Relaxed structures: Sc4InBiN2

One point defect at a time was put into Sc4InBiN2: Sc vacancy (site 1 of 2); In vacancy; Bi vacancy. The perfect cell has 32 atoms. Its lattice was held, and the atoms relaxed.

A neutral Sc vacancy (site 1 of 2) in Sc4InBiN2 (P-6m2), 32-atom cell, relaxed in r2SCAN:
{"group": "P3m1", "cell": {"a": 6.659, "c": 14.536}, "sites": [["Bi", "1c", "2/3", "1/3", 0.4996], ["Bi", "3d", 0.1652, 0.3305, 0.4993], ["In", "1a", 0, 0, 0.0026], ["In", "3d", 0.0083, 0.5042, 0.0004], ["N", "1b", "1/3", "2/3", 0.2572], ["N", "1b", "1/3", "2/3", 0.7478], ["N", "3d", 0.3348, 0.1674, 0.7472], ["N", "3d", 0.357, 0.1785, 0.2476], ["Sc", "1a", 0, 0, 0.6686], ["Sc", "1c", "2/3", "1/3", 0.163], ["Sc", "1c", "2/3", "1/3", 0.8313], ["Sc", "3d", 0.0025, 0.5013, 0.6698], ["Sc", "3d", 0.1609, 0.3218, 0.1758], ["Sc", "3d", 0.1663, 0.3327, 0.8304], ["Sc", "3d", 0.5044, 0.0089, 0.3292]]}

A neutral Sc vacancy (site 1 of 2) in Sc4InBiN2 (P-6m2), 32-atom cell, relaxed in PBEsol:
{"group": "P3m1", "cell": {"a": 6.586, "c": 14.484}, "sites": [["Bi", "1c", "2/3", "1/3", 0.4999], ["Bi", "3d", 0.1652, 0.3304, 0.499], ["In", "1a", 0, 0, 0.0024], ["In", "3d", 0.007, 0.5035, 0.0003], ["N", "1b", "1/3", "2/3", 0.2564], ["N", "1b", "1/3", "2/3", 0.7484], ["N", "3d", 0.3343, 0.1671, 0.7479], ["N", "3d", 0.3554, 0.1777, 0.2474], ["Sc", "1a", 0, 0, 0.6688], ["Sc", "1c", "2/3", "1/3", 0.1636], ["Sc", "1c", "2/3", "1/3", 0.8306], ["Sc", "3d", 0.002, 0.501, 0.67], ["Sc", "3d", 0.1612, 0.3224, 0.1761], ["Sc", "3d", 0.1664, 0.3328, 0.83], ["Sc", "3d", 0.5043, 0.0087, 0.3292]]}

A neutral In vacancy in Sc4InBiN2 (P-6m2), 32-atom cell, relaxed in r2SCAN:
{"group": "P-6m2", "cell": {"a": 6.659, "c": 14.536}, "sites": [["Bi", "1f", "2/3", "1/3", 0.5], ["Bi", "3k", 0.1664, 0.3328, 0.5], ["In", "3j", 0.5017, 0.0035, 0], ["N", "2h", "1/3", "2/3", 0.2513], ["N", "6n", 0.3329, 0.1665, 0.2509], ["Sc", "2g", 0, 0, 0.327], ["Sc", "2i", "2/3", "1/3", 0.1686], ["Sc", "6n", 0.1698, 0.3397, 0.1688], ["Sc", "6n", 0.5012, 0.0023, 0.3293]]}

A neutral In vacancy in Sc4InBiN2 (P-6m2), 32-atom cell, relaxed in PBEsol:
{"group": "P-6m2", "cell": {"a": 6.586, "c": 14.484}, "sites": [["Bi", "1f", "2/3", "1/3", 0.5], ["Bi", "3k", 0.1665, 0.3329, 0.5], ["In", "3j", 0.5019, 0.0039, 0], ["N", "2h", "1/3", "2/3", 0.2507], ["N", "6n", 0.3321, 0.1661, 0.2499], ["Sc", "2g", 0, 0, 0.3274], ["Sc", "2i", "2/3", "1/3", 0.1689], ["Sc", "6n", 0.1698, 0.3397, 0.1689], ["Sc", "6n", 0.501, 0.002, 0.3291]]}

A neutral Bi vacancy in Sc4InBiN2 (P-6m2), 32-atom cell, relaxed in r2SCAN:
{"group": "P-6", "cell": {"a": 6.659, "c": 14.536}, "sites": [["Bi", "3j", 0.0929, 0.3297, 0], ["In", "1b", 0, 0, 0.5], ["In", "3k", 0.4993, 0.499, 0.5], ["N", "2h", "1/3", "2/3", 0.2446], ["N", "6l", 0.3307, 0.1629, 0.2458], ["Sc", "2g", 0, 0, 0.167], ["Sc", "2i", "2/3", "1/3", 0.3276], ["Sc", "6l", 0.1655, 0.3325, 0.3287], ["Sc", "6l", 0.4942, 0.4937, 0.1682]]}

A neutral Bi vacancy in Sc4InBiN2 (P-6m2), 32-atom cell, relaxed in PBEsol:
{"group": "P-6", "cell": {"a": 6.586, "c": 14.484}, "sites": [["Bi", "3j", 0.097, 0.33, 0], ["In", "1b", 0, 0, 0.5], ["In", "3k", 0.0003, 0.5005, 0.5], ["N", "2h", "1/3", "2/3", 0.2453], ["N", "6l", 0.3327, 0.1637, 0.2461], ["Sc", "2g", 0, 0, 0.1674], ["Sc", "2i", "2/3", "1/3", 0.3278], ["Sc", "6l", 0.0008, 0.5066, 0.1683], ["Sc", "6l", 0.1657, 0.3322, 0.3283]]}
